Relaxed structures: BeSnPAs

In BeSnPAs, a fraction x of the Sn atoms was replaced by Ge. Every composition used one cell of 8 atoms with 2 of these sites, and the atoms and the lattice relaxed.

BeSnPAs (I212121), relaxed in LDA (VASP):
{"group": "I2_12_12_1", "cell": {"a": 5.445, "b": 5.449, "c": 10.979}, "sites": [["As", "4a", 0.1872, 0.5, 0.25], ["Be", "4c", 0, 0.25, 0.1176], ["P", "4b", 0.25, 0.0522, 0], ["Sn", "4c", 0, 0.25, 0.6234]]}

BeSnPAs (I212121), relaxed in optPBE-vdW (VASP):
{"group": "I2_12_12_1", "cell": {"a": 5.563, "b": 5.568, "c": 11.207}, "sites": [["As", "4a", 0.1881, 0.5, 0.25], ["Be", "4c", 0, 0.25, 0.1165], ["P", "4b", 0.25, 0.0502, 0], ["Sn", "4c", 0, 0.25, 0.6235]]}

BeSnPAs (I212121), relaxed in HSE03 (our DFT code):
{"group": "I2_12_12_1", "cell": {"a": 5.499, "b": 5.501, "c": 11.072}, "sites": [["As", "4a", 0.1924, 0.5, 0.25], ["Be", "4c", 0, 0.25, 0.1177], ["P", "4b", 0.25, 0.0475, 0], ["Sn", "4c", 0, 0.25, 0.6232]]}

Be2SnGeP2As2 (C2), relaxed in PBEsol (our DFT code):
{"group": "C2", "cell": {"a": 7.593, "b": 10.825, "c": 5.368, "beta": 134.93}, "sites": [["As", "4c", 0.2357, 0.4949, 0.0339], ["Be", "2a", 0, 0.6325, 0], ["Be", "2b", 0, 0.8679, 0.5], ["Ge", "2b", 0, 0.3726, 0.5], ["P", "4c", 0.2126, 0.755, 0.4481], ["Sn", "2a", 0, 0.1271, 0]]}

Be2SnGeP2As2 (C2), relaxed in LDA (VASP):
{"group": "C2", "cell": {"a": 7.557, "b": 10.773, "c": 5.343, "beta": 134.93}, "sites": [["As", "4c", 0.236, 0.495, 0.0355], ["Be", "2a", 0, 0.6323, 0], ["Be", "2b", 0, 0.8681, 0.5], ["Ge", "2b", 0, 0.3726, 0.5], ["P", "4c", 0.2107, 0.755, 0.4463], ["Sn", "2a", 0, 0.1271, 0]]}

Be2SnGeP2As2 (C2), relaxed in optPBE-vdW (VASP):
{"group": "C2", "cell": {"a": 7.714, "b": 10.997, "c": 5.455, "beta": 134.93}, "sites": [["As", "4c", 0.2362, 0.4951, 0.035], ["Be", "2a", 0, 0.6334, 0], ["Be", "2b", 0, 0.8673, 0.5], ["Ge", "2b", 0, 0.3726, 0.5], ["P", "4c", 0.2126, 0.7548, 0.4488], ["Sn", "2a", 0, 0.127, 0]]}

Be2SnGeP2As2 (C2), relaxed in HSE03 (our DFT code):
{"group": "C2", "cell": {"a": 7.626, "b": 10.857, "c": 5.393, "beta": 134.95}, "sites": [["As", "4c", 0.2361, 0.4951, 0.0308], ["Be", "2a", 0, 0.6322, 0], ["Be", "2b", 0, 0.8683, 0.5], ["Ge", "2b", 0, 0.3724, 0.5], ["P", "4c", 0.2151, 0.7548, 0.4509], ["Sn", "2a", 0, 0.1273, 0]]}

BeGePAs (I212121), relaxed in HSE06 (our DFT code):
{"group": "I2_12_12_1", "cell": {"a": 5.277, "b": 5.289, "c": 10.614}, "sites": [["As", "4a", 0.2175, 0.5, 0.25], ["Be", "4c", 0, 0.25, 0.1183], ["Ge", "4c", 0, 0.25, 0.6221], ["P", "4b", 0.25, 0.0228, 0]]}

BeGePAs (I212121), relaxed in optPBE-vdW (VASP):
{"group": "I2_12_12_1", "cell": {"a": 5.34, "b": 5.356, "c": 10.766}, "sites": [["As", "4a", 0.2134, 0.5, 0.25], ["Be", "4c", 0, 0.25, 0.1172], ["Ge", "4c", 0, 0.25, 0.6222], ["P", "4b", 0.25, 0.0253, 0]]}

BeGePAs (I212121), relaxed in HSE03 (our DFT code):
{"group": "I2_12_12_1", "cell": {"a": 5.281, "b": 5.294, "c": 10.625}, "sites": [["As", "4a", 0.2171, 0.5, 0.25], ["Be", "4c", 0, 0.25, 0.1182], ["Ge", "4c", 0, 0.25, 0.6221], ["P", "4b", 0.25, 0.0231, 0]]}
